Relaxed structures: MgSiO3

Biaxial strain was applied to MgSiO3 in the (001) plane. Positive strain is tensile. The atoms and the rest of the lattice relaxed, so that the only stress is the imposed one.

MgSiO3 (Pbcn), -2.4% biaxial strain in the (001) plane, relaxed in LDA (VASP):
{"group": "Pbcn", "cell": {"a": 8.988, "b": 8.413, "c": 5.363}, "sites": [["Mg", "4c", 0, 0.0908, 0.75], ["Mg", "4c", 0, 0.2666, 0.25], ["O", "8d", 0.1153, 0.0939, 0.0804], ["O", "8d", 0.1247, 0.2413, 0.5677], ["O", "8d", 0.1449, 0.4782, 0.3014], ["Si", "8d", 0.2066, 0.4081, 0.5733]]}

MgSiO3 (Pbcn), -1.2% biaxial strain in the (001) plane, relaxed in LDA (VASP):
{"group": "Pbcn", "cell": {"a": 9.098, "b": 8.517, "c": 5.322}, "sites": [["Mg", "4c", 0, 0.092, 0.75], ["Mg", "4c", 0, 0.2654, 0.25], ["O", "8d", 0.116, 0.0937, 0.08], ["O", "8d", 0.1237, 0.244, 0.5692], ["O", "8d", 0.1469, 0.475, 0.2939], ["Si", "8d", 0.2073, 0.4078, 0.5697]]}

MgSiO3 (Pbcn), +1.2% biaxial strain in the (001) plane, relaxed in LDA (VASP):
{"group": "Pbcn", "cell": {"a": 9.319, "b": 8.724, "c": 5.243}, "sites": [["Mg", "4c", 0, 0.0952, 0.75], ["Mg", "4c", 0, 0.2636, 0.25], ["O", "8d", 0.1173, 0.0941, 0.0789], ["O", "8d", 0.1224, 0.2493, 0.5714], ["O", "8d", 0.1509, 0.4703, 0.2813], ["Si", "8d", 0.2089, 0.4075, 0.5635]]}

MgSiO3 (Pbcn), +2.4% biaxial strain in the (001) plane, relaxed in LDA (VASP):
{"group": "Pbcn", "cell": {"a": 9.43, "b": 8.827, "c": 5.207}, "sites": [["Mg", "4c", 0, 0.0973, 0.75], ["Mg", "4c", 0, 0.2629, 0.25], ["O", "8d", 0.1178, 0.0948, 0.0782], ["O", "8d", 0.122, 0.252, 0.5719], ["O", "8d", 0.1531, 0.4689, 0.2759], ["Si", "8d", 0.2097, 0.4073, 0.5607]]}

MgSiO3 (Pbcn), +2.4% biaxial strain in the (001) plane, other dimensions held, relaxed in LDA (VASP):
{"group": "Pbcn", "cell": {"a": 9.43, "b": 8.827, "c": 5.281}, "sites": [["Mg", "4c", 0, 0.0989, 0.75], ["Mg", "4c", 0, 0.2609, 0.25], ["O", "8d", 0.1179, 0.0948, 0.0759], ["O", "8d", 0.1212, 0.2527, 0.5684], ["O", "8d", 0.1538, 0.4713, 0.2791], ["Si", "8d", 0.2094, 0.4082, 0.5603]]}
